Relaxed structures: In3GaAl2P6

In In3GaAl2P6, every P atom was replaced by N, As or Sb. Each began in the structure of In3GaAl2P6, and the atoms and the lattice relaxed within its symmetry.

In3GaAl2N6 (P3m1), relaxed in PBEsol (VASP):
{"group": "P3m1", "cell": {"a": 3.318, "c": 16.482}, "sites": [["Al", "1a", 0, 0, 0.0034], ["Al", "1c", "2/3", "1/3", 0.1531], ["Ga", "1b", "1/3", "2/3", 0.8505], ["In", "1a", 0, 0, 0.4998], ["In", "1b", "1/3", "2/3", 0.3182], ["In", "1c", "2/3", "1/3", 0.6818], ["N", "1a", 0, 0, 0.118], ["N", "1a", 0, 0, 0.6294], ["N", "1b", "1/3", "2/3", 0.4475], ["N", "1b", "1/3", "2/3", 0.969], ["N", "1c", "2/3", "1/3", 0.266], ["N", "1c", "2/3", "1/3", 0.8133]]}

In3GaAl2As6 (P3m1), held on the lattice of In3GaAl2P6, relaxed in PBEsol (VASP):
{"group": "P3m1", "cell": {"a": 4.005, "c": 19.7}, "sites": [["Al", "1a", 0, 0, 0.9994], ["Al", "1c", "2/3", "1/3", 0.156], ["As", "1a", 0, 0, 0.1205], ["As", "1a", 0, 0, 0.629], ["As", "1b", "1/3", "2/3", 0.4525], ["As", "1b", "1/3", "2/3", 0.9636], ["As", "1c", "2/3", "1/3", 0.2759], ["As", "1c", "2/3", "1/3", 0.8066], ["Ga", "1b", "1/3", "2/3", 0.8427], ["In", "1a", 0, 0, 0.5011], ["In", "1b", "1/3", "2/3", 0.3247], ["In", "1c", "2/3", "1/3", 0.6779]]}
